Relaxed structures: Sr2AuAg3Al4

One point defect at a time was put into Sr2AuAg3Al4: Al vacancy (site 1 of 3); Ag-on-Al antisite (site 2 of 3); He interstitial. The perfect cell has 30 atoms. Its lattice was held, and the atoms relaxed.

A neutral Al vacancy (site 1 of 3) in Sr2AuAg3Al4 (P-4m2), 30-atom cell, relaxed in r2SCAN:
{"group": "C222", "cell": {"a": 6.332, "b": 18.996, "c": 10.884}, "sites": [["Ag", "2a", 0, 0, 0], ["Ag", "4g", 0, 0.3428, 0], ["Ag", "4k", 0.25, 0.25, 0.3481], ["Ag", "8l", 0.2499, 0.4125, 0.6231], ["Al", "2d", 0, 0, 0.5], ["Al", "4h", 0, 0.1749, 0.5], ["Al", "4h", 0, 0.3236, 0.5], ["Al", "4k", 0.25, 0.25, 0.103], ["Al", "8l", 0.2499, 0.4216, 0.8683], ["Au", "2b", 0, 0.5, 0], ["Au", "4g", 0, 0.1578, 0], ["Sr", "4k", 0.25, 0.25, 0.763], ["Sr", "8l", 0.2484, 0.417, 0.2587]]}

A neutral Al vacancy (site 1 of 3) in Sr2AuAg3Al4 (P-4m2), 30-atom cell, relaxed in PBEsol:
{"group": "C222", "cell": {"a": 6.275, "b": 18.824, "c": 10.799}, "sites": [["Ag", "2a", 0, 0, 0], ["Ag", "4g", 0, 0.343, 0], ["Ag", "4k", 0.25, 0.25, 0.349], ["Ag", "8l", 0.2467, 0.4136, 0.622], ["Al", "2d", 0, 0, 0.5], ["Al", "4h", 0, 0.1738, 0.5], ["Al", "4h", 0, 0.3242, 0.5], ["Al", "4k", 0.25, 0.25, 0.1048], ["Al", "8l", 0.2499, 0.0784, 0.8657], ["Au", "2b", 0, 0.5, 0], ["Au", "4g", 0, 0.1575, 0], ["Sr", "4k", 0.25, 0.25, 0.7625], ["Sr", "8l", 0.249, 0.4169, 0.2587]]}

A neutral Ag-on-Al antisite (site 2 of 3) in Sr2AuAg3Al4 (P-4m2), 30-atom cell, relaxed in r2SCAN:
{"group": "C222", "cell": {"a": 6.332, "b": 18.996, "c": 10.884}, "sites": [["Ag", "2a", 0, 0, 0], ["Ag", "2d", 0, 0, 0.5], ["Ag", "4g", 0, 0.3407, 0], ["Ag", "4k", 0.25, 0.25, 0.3512], ["Ag", "8l", 0.2379, 0.4101, 0.6303], ["Al", "2c", 0, 0.5, 0.5], ["Al", "4h", 0, 0.1728, 0.5], ["Al", "4h", 0, 0.3243, 0.5], ["Al", "4k", 0.25, 0.25, 0.1073], ["Al", "8l", 0.2499, 0.0794, 0.872], ["Au", "2b", 0, 0.5, 0], ["Au", "4g", 0, 0.1605, 0], ["Sr", "4k", 0.25, 0.25, 0.7619], ["Sr", "8l", 0.2469, 0.0834, 0.2546]]}

A neutral Ag-on-Al antisite (site 2 of 3) in Sr2AuAg3Al4 (P-4m2), 30-atom cell, relaxed in PBEsol:
{"group": "C222", "cell": {"a": 6.275, "b": 18.824, "c": 10.799}, "sites": [["Ag", "2a", 0, 0, 0], ["Ag", "2d", 0, 0, 0.5], ["Ag", "4g", 0, 0.34, 0], ["Ag", "4k", 0.25, 0.25, 0.3534], ["Ag", "8l", 0.2374, 0.4106, 0.6313], ["Al", "2c", 0, 0.5, 0.5], ["Al", "4h", 0, 0.1707, 0.5], ["Al", "4h", 0, 0.3252, 0.5], ["Al", "4k", 0.25, 0.25, 0.1109], ["Al", "8l", 0.2498, 0.4202, 0.8708], ["Au", "2b", 0, 0.5, 0], ["Au", "4g", 0, 0.161, 0], ["Sr", "4k", 0.25, 0.25, 0.7609], ["Sr", "8l", 0.2462, 0.0831, 0.2545]]}

A neutral He interstitial in Sr2AuAg3Al4 (P-4m2), 30-atom cell, relaxed in r2SCAN:
31
Lattice="4.4775 4.4775 0 -8.9549 4.4775 0 0 0 10.8839" pbc="T T T"
Ag -0.022 4.432 0.066
Al 2.284 4.42 1.224
Al -6.7 4.395 1.333
Al -2.29 4.407 1.293
Sr 0.009 2.153 2.619
Sr -4.479 6.647 2.691
Sr -0.005 6.658 2.654
Ag -2.214 4.379 3.93
Ag 2.226 4.421 3.864
Ag -6.726 4.416 3.991
Al -2.221 2.138 5.399
Al 2.214 2.23 5.393
Al -4.452 4.438 5.36
Al 0.027 4.386 5.355
Al -2.236 6.608 5.395
Al -4.529 8.87 5.356
Ag -4.488 6.654 6.814
Ag 0.004 6.699 6.805
Ag 0.003 2.099 6.852
Sr -6.721 4.409 8.087
Sr -2.302 4.395 8.123
Sr 2.305 4.411 8.162
He 0.001 4.401 8.321
Al -4.466 6.628 9.429
Al 0.014 2.047 9.627
Al -4.514 2.296 9.565
Au -2.266 2.196 10.81
Au -6.687 6.636 10.837
Au -2.249 6.63 10.839
Ag -4.513 4.504 10.868
Ag -4.407 8.752 10.866

A neutral He interstitial in Sr2AuAg3Al4 (P-4m2), 30-atom cell, relaxed in PBEsol:
31
Lattice="4.4368 4.4368 0 -8.8736 4.4368 0 0 0 10.7988" pbc="T T T"
Ag -0.021 4.389 0.061
Al 2.257 4.381 1.25
Al -6.641 4.356 1.333
Al -2.264 4.366 1.312
Sr 0.007 2.136 2.609
Sr -0.004 6.595 2.642
Sr -4.438 6.586 2.669
Ag -2.198 4.346 3.909
Ag -6.664 4.375 3.941
Ag 2.208 4.376 3.852
Al 0.022 4.349 5.327
Al -4.424 4.398 5.32
Al -6.676 6.627 5.349
Al -2.216 6.563 5.35
Al -4.471 8.787 5.317
Al -2.203 2.124 5.357
Ag 0.003 2.076 6.798
Ag -4.445 6.592 6.765
Ag 0.004 6.643 6.756
Sr -6.659 4.368 8.03
Sr -2.277 4.359 8.054
Sr 2.28 4.368 8.089
He 0.002 4.362 8.239
Al -4.426 6.568 9.345
Al 0.012 2.043 9.509
Al -4.469 2.26 9.453
Au -2.243 2.174 10.727
Ag -4.464 4.448 10.78
Au -6.629 6.578 10.752
Au -2.227 6.569 10.754
Ag -4.378 8.69 10.778
